Relaxed structures: TaO2F

Biaxial strain was applied to TaO2F in the (001) plane. Positive strain is tensile. The atoms and the rest of the lattice relaxed, so that the only stress is the imposed one.

TaO2F (P42/mmc), unstable to distortion according to a learned potential, relaxed in PBE (Quantum ESPRESSO):
{"group": "P4_2/mmc", "cell": {"a": 3.977, "c": 7.767}, "sites": [["F", "2c", 0, 0.5, 0], ["O", "2d", 0, 0.5, 0.5], ["O", "2e", 0, 0, 0.25], ["Ta", "2a", 0, 0, 0]]}

TaO2F (P42/mmc), -3% biaxial strain in the (001) plane, relaxed in PBE (Quantum ESPRESSO):
{"group": "P4_2/mmc", "cell": {"a": 3.858, "c": 7.794}, "sites": [["F", "2c", 0, 0.5, 0], ["O", "2d", 0, 0.5, 0.5], ["O", "2e", 0, 0, 0.25], ["Ta", "2a", 0, 0, 0]]}

TaO2F (P42/mmc), -1.5% biaxial strain in the (001) plane, relaxed in PBE (Quantum ESPRESSO):
{"group": "P4_2/mmc", "cell": {"a": 3.918, "c": 7.78}, "sites": [["F", "2c", 0, 0.5, 0], ["O", "2d", 0, 0.5, 0.5], ["O", "2e", 0, 0, 0.25], ["Ta", "2a", 0, 0, 0]]}

TaO2F (P42/mmc), +1.5% biaxial strain in the (001) plane, relaxed in PBE (Quantum ESPRESSO):
{"group": "P4_2/mmc", "cell": {"a": 4.037, "c": 7.754}, "sites": [["F", "2c", 0, 0.5, 0], ["O", "2d", 0, 0.5, 0.5], ["O", "2e", 0, 0, 0.25], ["Ta", "2a", 0, 0, 0]]}

TaO2F (P42/mmc), +3% biaxial strain in the (001) plane, relaxed in PBE (Quantum ESPRESSO):
{"group": "P4_2/mmc", "cell": {"a": 4.097, "c": 7.742}, "sites": [["F", "2c", 0, 0.5, 0], ["O", "2d", 0, 0.5, 0.5], ["O", "2e", 0, 0, 0.25], ["Ta", "2a", 0, 0, 0]]}

TaO2F (P42/mmc), +3% biaxial strain in the (001) plane, other dimensions held, relaxed in PBE (Quantum ESPRESSO):
{"group": "P4_2/mmc", "cell": {"a": 4.097, "c": 7.767}, "sites": [["F", "2c", 0, 0.5, 0], ["O", "2d", 0, 0.5, 0.5], ["O", "2e", 0, 0, 0.25], ["Ta", "2a", 0, 0, 0]]}
